Relaxed structures: SnGeSi2O8

In SnGeSi2O8, every Sn atom was replaced by Zr, Hf or Pb. Each began in the structure of SnGeSi2O8, and the atoms and the lattice relaxed within its symmetry.

HfGeSi2O8 (C2), relaxed in PBEsol (GPAW) (doubtful):
{"group": "C2", "cell": {"a": 7.427, "b": 7.392, "c": 7.346, "beta": 90.93}, "sites": [["Ge", "2a", 0, 0.1907, 0], ["Hf", "2b", 0, 0.8111, 0.5], ["O", "4c", 0.0577, 0.6721, 0.7176], ["O", "4c", 0.0637, 0.3219, 0.8119], ["O", "4c", 0.1793, 0.0446, 0.0587], ["O", "4c", 0.1993, 0.9598, 0.4191], ["Si", "4c", 0.1877, 0.5006, 0.766]]}
